Relaxed structures: HfPd2Sn

In HfPd2Sn, a fraction x of the Pd atoms was replaced by Ni. Every composition used one cell of 16 atoms with 8 of these sites, and the atoms and the lattice relaxed.

HfPd2Sn (Fm-3m), relaxed in PBEsol (our DFT code):
{"group": "Fm-3m", "cell": {"a": 6.521}, "sites": [["Hf", "4a", 0, 0, 0], ["Pd", "8c", 0.25, 0.25, 0.25], ["Sn", "4b", 0, 0, 0.5]]}

HfPd2Sn (Fm-3m), relaxed in BEEF-vdW (VASP):
{"group": "Fm-3m", "cell": {"a": 6.634}, "sites": [["Hf", "4a", 0, 0, 0], ["Pd", "8c", 0.25, 0.25, 0.25], ["Sn", "4b", 0, 0, 0.5]]}

HfPd2Sn (Fm-3m), relaxed in r2SCAN+rVV10 (our DFT code):
{"group": "Fm-3m", "cell": {"a": 6.533}, "sites": [["Hf", "4a", 0, 0, 0], ["Pd", "8c", 0.25, 0.25, 0.25], ["Sn", "4b", 0, 0, 0.5]]}

HfPd2Sn (Fm-3m), relaxed in HSE06 (our DFT code):
{"group": "Fm-3m", "cell": {"a": 6.559}, "sites": [["Hf", "4a", 0, 0, 0], ["Pd", "8c", 0.25, 0.25, 0.25], ["Sn", "4b", 0, 0, 0.5]]}

HfPd2Sn (Fm-3m), relaxed in HISS (our DFT code):
{"group": "Fm-3m", "cell": {"a": 6.544}, "sites": [["Hf", "4a", 0, 0, 0], ["Pd", "8c", 0.25, 0.25, 0.25], ["Sn", "4b", 0, 0, 0.5]]}

Hf4NiPd7Sn4 (P-43m), relaxed in PBEsol (our DFT code):
{"group": "P-43m", "cell": {"a": 6.486}, "sites": [["Hf", "4e", 0.2452, 0.2452, 0.7548], ["Ni", "1a", 0, 0, 0], ["Pd", "1b", 0.5, 0.5, 0.5], ["Pd", "3c", 0, 0.5, 0.5], ["Pd", "3d", 0, 0, 0.5], ["Sn", "4e", 0.247, 0.247, 0.247]]}

Hf4NiPd7Sn4 (P-43m), relaxed in BEEF-vdW (VASP):
{"group": "P-43m", "cell": {"a": 6.597}, "sites": [["Hf", "4e", 0.245, 0.245, 0.755], ["Ni", "1a", 0, 0, 0], ["Pd", "1b", 0.5, 0.5, 0.5], ["Pd", "3c", 0, 0.5, 0.5], ["Pd", "3d", 0, 0, 0.5], ["Sn", "4e", 0.2466, 0.2466, 0.2466]]}

Hf4NiPd7Sn4 (P-43m), relaxed in r2SCAN+rVV10 (our DFT code):
{"group": "P-43m", "cell": {"a": 6.497}, "sites": [["Hf", "4e", 0.2452, 0.2452, 0.7548], ["Ni", "1a", 0, 0, 0], ["Pd", "1b", 0.5, 0.5, 0.5], ["Pd", "3c", 0, 0.5, 0.5], ["Pd", "3d", 0, 0, 0.5], ["Sn", "4e", 0.2467, 0.2467, 0.2467]]}

Hf4NiPd7Sn4 (P-43m), relaxed in HSE06 (our DFT code):
{"group": "P-43m", "cell": {"a": 6.523}, "sites": [["Hf", "4e", 0.2459, 0.2459, 0.7541], ["Ni", "1a", 0, 0, 0], ["Pd", "1b", 0.5, 0.5, 0.5], ["Pd", "3c", 0, 0.5, 0.5], ["Pd", "3d", 0, 0, 0.5], ["Sn", "4e", 0.246, 0.246, 0.246]]}

Hf4NiPd7Sn4 (P-43m), relaxed in HISS (our DFT code):
{"group": "P-43m", "cell": {"a": 6.506}, "sites": [["Hf", "4e", 0.2457, 0.2457, 0.7543], ["Ni", "1a", 0, 0, 0], ["Pd", "1b", 0.5, 0.5, 0.5], ["Pd", "3c", 0, 0.5, 0.5], ["Pd", "3d", 0, 0, 0.5], ["Sn", "4e", 0.2459, 0.2459, 0.2459]]}

HfNiPdSn (F-43m), relaxed in r2SCAN (our DFT code):
{"group": "F-43m", "cell": {"a": 6.411}, "sites": [["Hf", "4a", 0, 0, 0], ["Ni", "4c", 0.25, 0.25, 0.25], ["Pd", "4d", 0.25, 0.25, 0.75], ["Sn", "4b", 0, 0, 0.5]]}

HfNiPdSn (F-43m), relaxed in PBEsol (our DFT code):
{"group": "F-43m", "cell": {"a": 6.378}, "sites": [["Hf", "4a", 0, 0, 0], ["Ni", "4c", 0.25, 0.25, 0.25], ["Pd", "4d", 0.25, 0.25, 0.75], ["Sn", "4b", 0, 0, 0.5]]}

HfNiPdSn (F-43m), relaxed in BEEF-vdW (VASP):
{"group": "F-43m", "cell": {"a": 6.483}, "sites": [["Hf", "4a", 0, 0, 0], ["Ni", "4c", 0.25, 0.25, 0.25], ["Pd", "4d", 0.25, 0.25, 0.75], ["Sn", "4b", 0, 0, 0.5]]}

HfNiPdSn (F-43m), relaxed in r2SCAN+rVV10 (our DFT code):
{"group": "F-43m", "cell": {"a": 6.386}, "sites": [["Hf", "4a", 0, 0, 0], ["Ni", "4c", 0.25, 0.25, 0.25], ["Pd", "4d", 0.25, 0.25, 0.75], ["Sn", "4b", 0, 0, 0.5]]}

HfNiPdSn (F-43m), relaxed in HSE06 (our DFT code):
{"group": "F-43m", "cell": {"a": 6.412}, "sites": [["Hf", "4a", 0, 0, 0], ["Ni", "4c", 0.25, 0.25, 0.25], ["Pd", "4d", 0.25, 0.25, 0.75], ["Sn", "4b", 0, 0, 0.5]]}

HfNiPdSn (F-43m), relaxed in HISS (our DFT code):
{"group": "F-43m", "cell": {"a": 6.391}, "sites": [["Hf", "4a", 0, 0, 0], ["Ni", "4c", 0.25, 0.25, 0.25], ["Pd", "4d", 0.25, 0.25, 0.75], ["Sn", "4b", 0, 0, 0.5]]}

Hf4Ni7PdSn4 (P-43m), relaxed in PBEsol (our DFT code):
{"group": "P-43m", "cell": {"a": 6.247}, "sites": [["Hf", "4e", 0.2456, 0.2456, 0.7544], ["Ni", "1a", 0, 0, 0], ["Ni", "3c", 0, 0.5, 0.5], ["Ni", "3d", 0, 0, 0.5], ["Pd", "1b", 0.5, 0.5, 0.5], ["Sn", "4e", 0.2466, 0.2466, 0.2466]]}

Hf4Ni7PdSn4 (P-43m), relaxed in BEEF-vdW (VASP):
{"group": "P-43m", "cell": {"a": 6.346}, "sites": [["Hf", "4e", 0.2456, 0.2456, 0.7544], ["Ni", "1a", 0, 0, 0], ["Ni", "3c", 0, 0.5, 0.5], ["Ni", "3d", 0, 0, 0.5], ["Pd", "1b", 0.5, 0.5, 0.5], ["Sn", "4e", 0.2465, 0.2465, 0.2465]]}

Hf4Ni7PdSn4 (P-43m), relaxed in r2SCAN+rVV10 (our DFT code):
{"group": "P-43m", "cell": {"a": 6.252}, "sites": [["Hf", "4e", 0.2457, 0.2457, 0.7543], ["Ni", "1a", 0, 0, 0], ["Ni", "3c", 0, 0.5, 0.5], ["Ni", "3d", 0, 0, 0.5], ["Pd", "1b", 0.5, 0.5, 0.5], ["Sn", "4e", 0.2465, 0.2465, 0.2465]]}

Hf4Ni7PdSn4 (P-43m), relaxed in HSE06 (our DFT code):
{"group": "P-43m", "cell": {"a": 6.277}, "sites": [["Hf", "4e", 0.246, 0.246, 0.754], ["Ni", "1a", 0, 0, 0], ["Ni", "3c", 0, 0.5, 0.5], ["Ni", "3d", 0, 0, 0.5], ["Pd", "1b", 0.5, 0.5, 0.5], ["Sn", "4e", 0.246, 0.246, 0.246]]}

Hf4Ni7PdSn4 (P-43m), relaxed in HISS (our DFT code):
{"group": "P-43m", "cell": {"a": 6.253}, "sites": [["Hf", "4e", 0.2459, 0.2459, 0.7541], ["Ni", "1a", 0, 0, 0], ["Ni", "3c", 0, 0.5, 0.5], ["Ni", "3d", 0, 0, 0.5], ["Pd", "1b", 0.5, 0.5, 0.5], ["Sn", "4e", 0.2459, 0.2459, 0.2459]]}

HfNi2Sn (Fm-3m), relaxed in r2SCAN (our DFT code):
{"group": "Fm-3m", "cell": {"a": 6.228}, "sites": [["Hf", "4a", 0, 0, 0], ["Ni", "8c", 0.25, 0.25, 0.25], ["Sn", "4b", 0, 0, 0.5]]}

HfNi2Sn (Fm-3m), relaxed in BEEF-vdW (VASP):
{"group": "Fm-3m", "cell": {"a": 6.299}, "sites": [["Hf", "4a", 0, 0, 0], ["Ni", "8c", 0.25, 0.25, 0.25], ["Sn", "4b", 0, 0, 0.5]]}

HfNi2Sn (Fm-3m), relaxed in r2SCAN+rVV10 (our DFT code):
{"group": "Fm-3m", "cell": {"a": 6.205}, "sites": [["Hf", "4a", 0, 0, 0], ["Ni", "8c", 0.25, 0.25, 0.25], ["Sn", "4b", 0, 0, 0.5]]}

HfNi2Sn (Fm-3m), relaxed in HSE06 (our DFT code):
{"group": "Fm-3m", "cell": {"a": 6.23}, "sites": [["Hf", "4a", 0, 0, 0], ["Ni", "8c", 0.25, 0.25, 0.25], ["Sn", "4b", 0, 0, 0.5]]}

HfNi2Sn (Fm-3m), relaxed in HISS (our DFT code):
{"group": "Fm-3m", "cell": {"a": 6.205}, "sites": [["Hf", "4a", 0, 0, 0], ["Ni", "8c", 0.25, 0.25, 0.25], ["Sn", "4b", 0, 0, 0.5]]}
